Ag2Hg2P2Se5S3 (P1)

Ag2Hg2P2Se5S3 was derived from AgHgPS4 (Pc) by replacing 62.5% of the S by Se in an ordered pattern.

How was it computed?
Structure relaxed by r2SCAN in our DFT code. Also run on that structure: the hybrid HSE06 (VASP). Relaxed separately: PBEsol (our DFT code).

Computing times, on virtual CPUs of a shared AMD EPYC server
Method | k-points | One run
r2SCAN (our DFT code) | 5×4×3 | 3 min on 1 CPU
PBEsol (our DFT code) | 5×4×3 | 1.7 min on 1 CPU
r2SCAN+SOC (our DFT code) | 5×4×3 | 3.2 min on 6 CPUs
rMS-RPBEl (VASP) | 5×4×3 | not given
B3PW91 (VASP) | 3×2×2 | not given
HSE06 (VASP) | 3×2×2 | not given
One run is the wall time to compute the 14-atom cell from scratch, at fixed geometry with those k-points, plus any analysis of its bands, orbitals and charges, which differs between methods.

Spin-orbit coupling is left out of the properties listed below, though the crystal holds Hg. The formation energy's elemental references include orthorhombic P and the S8 molecule.

Where are the atoms?
The crystal is triclinic (P1). Its primitive cell in extended XYZ format, in Å:
14
Lattice="6.494 0.0031 -0.0576 0.0032 6.6809 0.0411 -6.4411 0.0446 7.9142" pbc="T T T"
P 0.026 1.261 3.955
P 3.273 5.429 0.113
Se 1.123 2.078 5.697
Se -2.524 0.908 7.669
Se 0.659 5.833 3.673
Se 0.613 2.48 2.176
Se -2.559 4.311 6.215
S 4.18 4.64 1.762
S -2.008 1.45 4.231
S 1.226 5.267 0.299
Ag 0.057 0.876 0.053
Ag -3.175 5.822 4.004
Hg 3.246 2.116 1.983
Hg 0.088 4.587 5.952

What is known of its stability?
At 0 K, r2SCAN finds no imaginary vibration at the zone centre.

What does the calculation predict?
Property | r2SCAN | HSE06 | PBEsol
Band gap (eV) | 1.38 | 1.98 | 0.95
Formation energy (eV/atom) | −0.229 | n/a | −0.167
Volume per atom (Å³) | 24.35 | n/a | 23.04
Mean static permittivity | 13.7 | n/a | n/a
Bulk modulus (GPa) | n/a | n/a | 35

In r2SCAN the gap is indirect; the valence edge is mainly Se p.